Relaxed structures: FePt2Hg

Films of FePt2Hg with (110) faces were cut to different thicknesses. Each has the bulk's composition, and bare surfaces. Indices refer to the conventional cell of the ordered crystal (P4/mmm). The in-plane lattice was held at the bulk's, and all atoms relaxed.

The (110) surface of FePt2Hg (P4/mmm), 4.1 Å film, spin-polarized, relaxed in PBE:
8
Lattice="7.7705 0 0 0 4.0719 0 0 0 15.036" pbc="T T F"
Hg 0 2.036 6.227
Fe 3.885 2.036 6.545
Pt 2.231 0 6.56
Pt 5.539 0 6.56
Fe 3.885 0 8.491
Pt 2.231 2.036 8.476
Pt 5.539 2.036 8.476
Hg 0 0 8.809

The (110) surface of FePt2Hg (P4/mmm), 6.1 Å film, spin-polarized, relaxed in PBE:
12
Lattice="7.7705 0 0 0 4.0719 0 0 0 17.0719" pbc="T T F"
Hg 0 2.036 6.002
Pt 2.144 0 6.622
Pt 5.626 0 6.622
Fe 3.885 2.036 6.703
Hg 0 0 8.536
Fe 3.885 0 8.536
Pt 2.103 2.036 8.536
Pt 5.668 2.036 8.536
Fe 3.885 2.036 10.369
Pt 2.144 0 10.45
Pt 5.626 0 10.45
Hg 0 2.036 11.07

The (110) surface of FePt2Hg (P4/mmm), 8.1 Å film, spin-polarized, relaxed in PBE:
16
Lattice="7.7705 0 0 0 4.0719 0 0 0 19.1079" pbc="T T F"
Hg 0 2.036 5.967
Pt 2.235 0 6.616
Pt 5.535 0 6.616
Fe 3.885 2.036 6.792
Hg 0 0 8.368
Fe 3.885 0 8.617
Pt 2.09 2.036 8.582
Pt 5.68 2.036 8.582
Pt 2.09 0 10.526
Pt 5.68 0 10.526
Fe 3.885 2.036 10.491
Hg 0 2.036 10.74
Fe 3.885 0 12.316
Pt 2.235 2.036 12.492
Pt 5.535 2.036 12.492
Hg 0 0 13.141
